Relaxed structures: In4GaAlN6

In In4GaAlN6, one In atom in 8 (site 2 of 2) was replaced by Ge or Pb. All runs used one cell of 24 atoms, in which the atoms and the lattice relaxed.

Ge substituting for In (site 2 of 2) in In4GaAlN6 (R3), 1 in 8, relaxed in r2SCAN:
24
Lattice="2.9259 -5.0678 0 2.9259 5.0678 0 0 3.3785 11.0901" pbc="T T T"
In 3.89 -3.365 0.006
In 0.992 -1.686 0.006
In 3.895 -0.016 0.006
N 3.96 -0.174 2.167
N 0.795 1.725 2.167
N 4.022 3.516 2.167
Al 2.926 -1.689 2.776
In 2.926 1.689 2.786
Ga 2.926 5.068 2.779
N 2.926 -1.689 4.664
N 2.926 5.068 4.726
N 2.926 1.689 4.929
In 3.915 -0.047 5.568
In 0.927 1.701 5.568
In 3.935 3.414 5.568
N 3.942 -0.096 7.799
N 0.872 1.702 7.799
N 3.964 3.462 7.799
Ga 2.926 1.689 8.333
Ge 2.926 -1.689 8.364
Al 2.926 5.068 8.4
N 2.926 -1.689 10.221
N 2.926 1.689 10.234
N 2.926 5.068 10.267

Ge substituting for In (site 2 of 2) in In4GaAlN6 (R3), 1 in 8, relaxed in PBEsol:
24
Lattice="2.9221 -5.0612 0 2.9221 5.0612 0 0 3.3741 11.0731" pbc="T T T"
In 3.885 -3.361 0.007
In 0.991 -1.684 0.007
In 3.89 -0.016 0.007
N 3.954 -0.168 2.163
N 0.8 1.72 2.163
N 4.012 3.508 2.163
Al 2.922 -1.687 2.77
In 2.922 1.687 2.781
Ga 2.922 5.061 2.774
N 2.922 -1.687 4.662
N 2.922 5.061 4.722
N 2.922 1.687 4.92
In 3.91 -0.046 5.562
In 0.927 1.698 5.562
In 3.929 3.409 5.562
N 3.933 -0.089 7.784
N 0.879 1.7 7.784
N 3.955 3.45 7.784
Ge 2.922 -1.687 8.347
Ga 2.922 1.687 8.316
Al 2.922 5.061 8.381
N 2.922 -1.687 10.21
N 2.922 1.687 10.222
N 2.922 5.061 10.254

Ge substituting for In (site 2 of 2) in In4GaAlN6 (R3), 1 in 8, relaxed in r2SCAN+rVV10:
24
Lattice="2.9185 -5.0549 0 2.9185 5.0549 0 0 3.3699 11.0699" pbc="T T T"
In 3.88 -3.357 0.007
In 0.99 -1.682 0.007
In 3.885 -0.016 0.007
N 3.95 -0.173 2.163
N 0.794 1.721 2.163
N 4.012 3.507 2.163
Al 2.918 -1.685 2.771
In 2.918 1.685 2.781
Ga 2.918 5.055 2.774
N 2.918 -1.685 4.655
N 2.918 5.055 4.717
N 2.918 1.685 4.919
In 3.905 -0.048 5.56
In 0.925 1.697 5.56
In 3.925 3.406 5.56
N 3.931 -0.094 7.784
N 0.872 1.698 7.784
N 3.953 3.451 7.784
Ge 2.918 -1.685 8.348
Ga 2.918 1.685 8.314
Al 2.918 5.055 8.383
N 2.918 -1.685 10.202
N 2.918 1.685 10.214
N 2.918 5.055 10.247

Pb substituting for In (site 2 of 2) in In4GaAlN6 (R3), 1 in 8, spin-polarized, relaxed in r2SCAN:
24
Lattice="2.9761 -5.1548 0 2.9761 5.1548 0 0 3.4365 11.0679" pbc="T T T"
In 3.965 -3.394 0.023
In 1.031 -1.737 0.023
In 3.933 -0.024 0.023
N 4.008 -0.179 2.199
N 0.817 1.773 2.199
N 4.103 3.561 2.199
Al 2.976 -1.718 2.822
In 2.976 1.718 2.756
Ga 2.976 5.155 2.752
N 2.976 -1.718 4.738
N 2.976 5.155 4.682
N 2.976 1.718 4.865
In 4.005 0.002 5.533
In 0.975 1.685 5.533
In 3.948 3.468 5.533
N 4.185 0.282 7.702
N 1.128 1.389 7.702
N 3.615 3.483 7.702
Pb 2.976 -1.718 8.23
Ga 2.976 1.718 8.299
Al 2.976 5.155 8.362
N 2.976 1.718 10.242
N 2.976 5.155 10.279
N 2.976 -1.718 10.445

Pb substituting for In (site 2 of 2) in In4GaAlN6 (R3), 1 in 8, spin-polarized, relaxed in PBEsol:
24
Lattice="2.9691 -5.1426 0 2.9691 5.1426 0 0 3.4284 11.0648" pbc="T T T"
In 3.957 -3.384 0.027
In 1.029 -1.734 0.027
In 3.922 -0.024 0.027
N 3.998 -0.173 2.197
N 0.82 1.766 2.197
N 4.089 3.549 2.197
Ga 2.969 5.143 2.747
Al 2.969 -1.714 2.82
In 2.969 1.714 2.756
N 2.969 -1.714 4.739
N 2.969 5.143 4.68
N 2.969 1.714 4.864
In 3.995 0 5.531
In 0.972 1.682 5.531
In 3.94 3.46 5.531
N 4.162 0.262 7.697
N 1.115 1.407 7.697
N 3.63 3.473 7.697
Pb 2.969 -1.714 8.235
Ga 2.969 1.714 8.294
Al 2.969 5.143 8.358
N 2.969 1.714 10.237
N 2.969 5.143 10.276
N 2.969 -1.714 10.448

Pb substituting for In (site 2 of 2) in In4GaAlN6 (R3), 1 in 8, spin-polarized, relaxed in r2SCAN+rVV10:
24
Lattice="2.9684 -5.1415 0 2.9684 5.1415 0 0 3.4277 11.0439" pbc="T T T"
In 3.954 -3.385 0.024
In 1.028 -1.732 0.024
In 3.923 -0.024 0.024
N 3.998 -0.178 2.194
N 0.815 1.768 2.194
N 4.092 3.552 2.194
In 2.968 1.714 2.749
Ga 2.968 5.141 2.745
Al 2.968 -1.714 2.816
N 2.968 -1.714 4.728
N 2.968 5.141 4.671
N 2.968 1.714 4.855
In 3.995 0.001 5.522
In 0.972 1.681 5.522
In 3.939 3.459 5.522
N 4.173 0.279 7.686
N 1.123 1.389 7.686
N 3.609 3.474 7.686
Pb 2.968 -1.714 8.209
Ga 2.968 1.714 8.281
Al 2.968 5.141 8.345
N 2.968 1.714 10.218
N 2.968 5.141 10.258
N 2.968 -1.714 10.419
